Relaxed structures: SrGeS3

In SrGeS3, every Ge atom was replaced by Si or Sn. Each began in the structure of SrGeS3, and the atoms and the lattice relaxed within its symmetry.

SrSnS3 (R3m), held on the lattice of SrGeS3, relaxed in rev-vdW-DF2 (VASP):
{"group": "R3m", "cell": {"a": 3.917, "c": 25.068}, "sites": [["S", "3a", 0, 0, 0.2097], ["S", "3a", 0, 0, 0.8011], ["S", "3a", 0, 0, 0.9919], ["Sn", "3a", 0, 0, 0.5931], ["Sr", "3a", 0, 0, 0.4041]]}
